Crystal record: Cu2Sn2PSb3 (C2)

This crystal was derived from Cu2Sn2PAs3 (C2) by replacing As by Sb.

VASP relaxed the cell in r2SCAN, with PBE PAW potentials (P, Cu, Sn_d, Sb), a 500 eV cutoff, Gaussian smearing of 0.1 eV. A copy was also relaxed with PBEsol (VASP) and the machine-learned potential PET-OMat-S.

Computing times, on virtual CPUs of a shared Intel Xeon server
Method | k-points | One run
r2SCAN (VASP) | 8×8×8 | not given
r2SCAN (GPAW) | 8×8×8 | 9.8 min on 8 CPUs
PBEsol (VASP) | 8×8×8 | not given
MS-PBEl (VASP) | 8×8×8 | not given
HSE06 (VASP) | 4×4×4 | not given
PET-OMat-S | n/a | under 1 s on 1 CPU
One run is the wall time to compute the 8-atom cell from scratch, at fixed geometry with those k-points, plus any analysis of its bands, orbitals and charges, which differs between methods.

The formation energy's elemental references include orthorhombic P. The density of states is a broadened average over interpolated bands, and can be 20% or more from the value at the Fermi level itself.

The crystal is monoclinic (C2). Its primitive cell in JSON:
{"lattice_angstrom": [[6.2599, -3.164, 0.2664], [6.2599, 3.164, 0.2664], [-2.2544, 0.0, 5.3247]], "species": ["P", "Cu", "Cu", "Sb", "Sb", "Sb", "Sn", "Sn"], "fractional": [[0.7931, 0.2069, 0.5], [0.0777, 0.1421, 0.836], [0.8579, 0.9223, 0.164], [0.2386, 0.7614, 0.0], [0.5161, 0.9583, 0.8111], [0.0417, 0.4839, 0.1889], [0.6535, 0.5973, 0.3843], [0.4027, 0.3465, 0.6157]]}

At 0 K, PET-OMat-S finds no imaginary vibration in a supercell of 64 atoms. In r2SCAN it is unstable against its elements.

Formation energy (eV/atom): r2SCAN gives 0.032, PBEsol gives 0.067, PET-OMat-S gives 0.043
Volume per atom (Å³): r2SCAN gives 26.84, PBEsol gives 26.11, PET-OMat-S gives 27.79
Bulk modulus (GPa): PET-OMat-S gives 50
Density of states at E_F (states/eV per atom): r2SCAN gives 0.30, PBEsol gives 0.18

It has no band gap in r2SCAN, and the states at the Fermi level are mainly Sb p and Cu d.